Relaxed structures: NiB

The amount of Cu in NiB was varied, by putting it in place of one Ni atom in cells of 24, 16 and 8 atoms. In each cell the atoms and the lattice relaxed.

Cu substituting for Ni in NiB (Cmcm), 8.33% Cu, relaxed in PBE:
{"group": "Imm2", "cell": {"a": 5.969, "b": 8.896, "c": 7.382}, "sites": [["B", "2a", 0, 0, 0.4321], ["B", "2b", 0, 0.5, 0.9425], ["B", "4c", 0.2489, 0.5, 0.806], ["B", "4d", 0, 0.1702, 0.9425], ["B", "4d", 0, 0.3325, 0.4436], ["B", "8e", 0.2486, 0.3294, 0.3116], ["Cu", "2a", 0, 0, 0.7237], ["Ni", "2b", 0, 0.5, 0.2307], ["Ni", "4c", 0.2484, 0, 0.0198], ["Ni", "4d", 0, 0.1682, 0.2273], ["Ni", "4d", 0, 0.3338, 0.7276], ["Ni", "8e", 0.2499, 0.3363, 0.0228]]}

Cu substituting for Ni in NiB (Cmcm), 12.5% Cu, relaxed in PBE:
16
Lattice="-1.4864 -3.6967 -2.9852 -1.4864 3.6967 -2.9852 5.9486 0 -0.0014" pbc="T T T"
B -1.451 -0.482 -5.223
B 1.454 -0.47 -5.218
Ni 0.015 -1.081 -3.724
Ni 2.961 -1.081 -3.741
B -1.486 0.431 -3.732
B 1.488 0.511 -3.732
Cu -1.486 2.569 -3.732
Ni 1.488 2.612 -3.732
Ni 4.465 -2.626 -2.259
Ni 1.485 -2.598 -2.233
B 1.522 -0.47 -2.247
B 4.427 -0.482 -2.242
Ni -0.003 1.071 -2.22
Ni 2.978 1.098 -2.246
B 1.514 0.5 -0.746
B 4.435 0.5 -0.748

Cu substituting for Ni in NiB (Cmcm), 25% Cu, relaxed in PBE:
8
Lattice="1.4984 -3.6935 0 3.0218 0.01 2.9844 -3.0218 -0.01 2.9844" pbc="T T T"
Ni 1.503 -2.611 0.738
B 2.983 -3.257 2.238
B 0.009 -3.182 2.238
Ni -0.019 -1.083 2.238
Ni 1.503 -2.611 3.739
B -1.507 -0.458 3.727
B 1.515 -0.448 3.734
Cu 0.007 -1.124 5.223
